Al2InGa (P4/mmm)

Al2InGa was derived from Mg2InGa (P4/mmm) by replacing Mg by Al.

How was it computed?
Structure relaxed by r2SCAN in our DFT code. Also run on that structure: RPA@r2SCAN (VASP). Relaxed separately: the hybrid HSE06 (our DFT code) and PBEsol (our DFT code).

Computing times, on virtual CPUs of a shared Intel Xeon server
Method | k-points | One run
r2SCAN (our DFT code) | 12×12×4 | 38 s on 1 CPU
r2SCAN (VASP) | 12×12×4 | not given
PBEsol (our DFT code) | 12×12×4 | 28 s on 1 CPU
r2SCAN+rVV10 (our DFT code) | 12×12×4 | 18 s on 1 CPU
HSE06 (our DFT code) | 10×10×3 | 38 s on 2 CPUs
RPA@r2SCAN (VASP) | n/a | not given
One run is the wall time to compute the 4-atom cell from scratch, at fixed geometry with those k-points, plus any analysis of its bands, orbitals and charges, which differs between methods. The RPA's time for a cell covers about twenty starts of its program, on the primitive cell and several k-meshes, which count as one run.

A machine-learned potential finds that this structure, once disturbed, distorts and gains at least 6 meV per atom. The RPA's numerical error is about 5 meV per atom in a crystal with a clear gap and 15 in one without, or at times three times that, so it doesn't resolve smaller differences. The Fermi velocity is from interpolated bands, which at times puts it 10 to 20% too low. HSE06 tends to make a metal's bands too wide and its moments too large, so a GGA is often nearer to measurement. The density of states is a broadened average over interpolated bands, and can be 20% or more from the value at the Fermi level itself.

What does the calculation predict?
Property | r2SCAN | HSE06 | PBEsol | RPA@r2SCAN
Formation energy (eV/atom) | 0.161 | 0.137 | 0.097 | 0.110
Volume per atom (Å³) | 18.89 | 19.40 | 18.91 | n/a
Density of states at E_F (states/eV per atom) | 0.38 | 0.39 | 0.41 | n/a
Highest phonon at Γ (cm⁻¹) | n/a | 211 | 223 | n/a
Mean Fermi velocity (10⁵ m/s) | 12.5 | 11.4 | 11.8 | n/a

It has no band gap in r2SCAN. It has none in HSE06 either. With 15×15×6 k-points in place of 12×12×4, r2SCAN gives a density of states at E_F of 0.44 states/eV per atom.

What is known of its stability?
At 0 K, the machine-learned potential SevenNet-l3i5 finds almost no stiffness against one strain. In r2SCAN it is unstable against its elements.

Where are the atoms?
The crystal is tetragonal (P4/mmm). Its primitive cell in POSCAR format:
Al2InGa
1.0
3.0101 0 0
0 3.0101 0
0 0 8.3402
Al Ga In
2 1 1
Direct
0 0 0.2752
0 0 0.7248
0.5 0.5 0.5
0.5 0.5 0